Crystal record: SrMgZn3 (I-4m2)

This crystal was modelled from SrMgAl3 (I-4m2) by replacing Al by Zn.

Method
Our DFT code relaxed the cell in r2SCAN, with our DFT code's soft PAW datasets, plane waves to 500 eV, Gaussian smearing of 0.1 eV. A copy was also relaxed with PBEsol (our DFT code).

Computing times, on virtual CPUs of a shared AMD EPYC server
Method | k-points | One run
r2SCAN (our DFT code) | 8×8×8 | 43 s on 1 CPU
PBEsol (our DFT code) | 8×8×8 | 23 s on 1 CPU
rSCAN (GPAW) | 8×8×8 | not given
HSE06 (our DFT code) | 7×7×7 | 64 s on 4 CPUs
One run is the wall time to compute the 5-atom cell from scratch, at fixed geometry with those k-points, plus any analysis of its bands, orbitals and charges, which differs between methods.

The plasma energy is the unscreened one, from the bands' slopes on the Fermi surface, which was sampled on a fine grid of its own, and not on the k-mesh. It is not the plasmon's energy, which is shifted by transitions between bands. Among metals that have been measured, Drude fits to optical data mostly come within 10% of such values for simple and noble metals. They are up to about 40% lower for transition metals and their compounds, and lower still for strongly correlated ones. The mean over directions is a root mean square. The resistivity is only the part that phonons cause in a perfect, ordered crystal, by the Boltzmann equation with harmonic phonons and no thermal expansion. In tests, half of 74 compounds measured 1.1 to 2 times r2SCAN's value, or 1.2 to 2.1 times PBEsol's, in part from their defects. A quarter measured more, carbides often several times as much, and a few about a third less than was computed. The mean over directions is the inverse of the mean conductivity, and is near a polycrystal's value.

Structure
The crystal is tetragonal (I-4m2). Its primitive cell in JSON:
{"lattice_angstrom": [[-4.3108, 0.0, 0.0], [0.0, 4.3108, 0.0], [2.1554, -2.1554, -5.8616]], "species": ["Mg", "Zn", "Zn", "Zn", "Sr"], "fractional": [[0.25, 0.75, 0.5], [0.75, 0.25, 0.5], [0.6098, 0.6098, 0.2195], [0.3902, 0.3902, 0.7805], [0.0, 0.0, 0.0]]}

Properties
Property | Method and value
Formation energy (eV/atom) | r2SCAN gives −0.194, PBEsol gives −0.170
Volume per atom (Å³) | r2SCAN gives 21.79, PBEsol gives 21.22
Resistivity from phonons at 300 K (mean over directions), in μΩ cm | r2SCAN gives 14.0, PBEsol gives 13.1
Drude plasma energy (mean over directions), in eV | r2SCAN gives 6.35, PBEsol gives 6.28

It has no band gap in r2SCAN. It has none in HSE06 either.

Stability
At 0 K, r2SCAN finds no imaginary vibration in a supercell of 135 atoms.